Trigonal BaSrNiF6 from first principles

This crystal was built from Ba2NiF6 (P-3m1) by replacing 50% of the Ba by Sr in an ordered pattern.

Our DFT code relaxed the cell in HSE06, with our DFT code's soft PAW datasets, plane waves to 420 eV, Gaussian smearing of 0.02 eV. That geometry also served for rev-vdW-DF2+SOC (VASP). A copy was also relaxed with r2SCAN (our DFT code).

Computing times, on virtual CPUs of a shared AMD EPYC server
Method | k-points | One run
HSE06 (our DFT code) | 5×5×6 | 92 s on 4 CPUs
r2SCAN (our DFT code) | 5×5×6 | 81 s on 1 CPU
rev-vdW-DF2+SOC (VASP) | 5×5×6 | not given
mBJ (VASP) | 5×5×6 | not given
SCAN+rVV10 (VASP) | 5×5×6 | not given
DD-PBE0 (our DFT code) | 3×3×3 | 88 s on 1 CPU
PBEsol+DMFT (w2dynamics) | 10×8×8 | not given
One run is the wall time to compute the 9-atom cell from scratch, at fixed geometry with those k-points, plus any analysis of its bands, orbitals and charges, which differs between methods. One run of DD-PBE0 (our DFT code) leaves out the run for its permittivity. DMFT's k-points and times are for primitive cells, which can have fewer atoms, and one run covers its bands and all the iterations of its loop.

A machine-learned potential finds that this structure, once disturbed, distorts and gains at least 18 meV per atom. Bulk BaSrNiF6 was computed with parallel spins. At its relaxed geometry under PBEsol, the lower of two antiparallel starts ends within 15 meV per magnetic atom, so the true order is left open.

Band gap (eV): HSE06 gives 6.47, r2SCAN gives 3.53, rev-vdW-DF2+SOC gives 1.70
Formation energy (eV/atom): HSE06 gives −3.474, r2SCAN gives −3.533
Spin moment per atom (μB): HSE06 gives 0.22, r2SCAN gives 0.22, rev-vdW-DF2+SOC gives 0.22
Volume per atom (Å³): HSE06 gives 13.72, r2SCAN gives 13.49

The hybrid DD-PBE0 in our DFT code disagrees on the band gap, giving 9.62 eV. The Bethe-Salpeter method HSE06+BSE in the program VASP has no result, as its attraction between an electron and a hole came out nearly as large as the gap, or larger. Dynamical mean-field theory (PBEsol+DMFT in w2dynamics; U = 8.9 eV and J = 0.93 eV on Ni d; a static U of 12 eV on F p) describes the paramagnet at 600 K. Such results depend on U and J, and a gap is typically 0.6 eV off. The paramagnet is an insulator, whose states are 80% Ni d just below the gap and 96% just above. It has a gap of about 7.0 eV and unscreened d moments of up to 1.9 μB.

At 0 K, PBEsol in our DFT code finds it unstable, with imaginary vibration at the zone centre (down to 106i cm⁻¹).

{"space_group": "P3m1 (No. 156)", "abc_angstrom": [5.718, 5.718, 4.36], "angles": [90, 90, 120], "sites": [["F", "3d", 0.1767, 0.3534, 0.7669], ["F", "3d", 0.3419, 0.1709, 0.2364], ["Ni", "1a", 0, 0, 0.9951], ["Sr", "1b", 0.3333, 0.6667, 0.2626], ["Ba", "1c", 0.6667, 0.3333, 0.7323]]}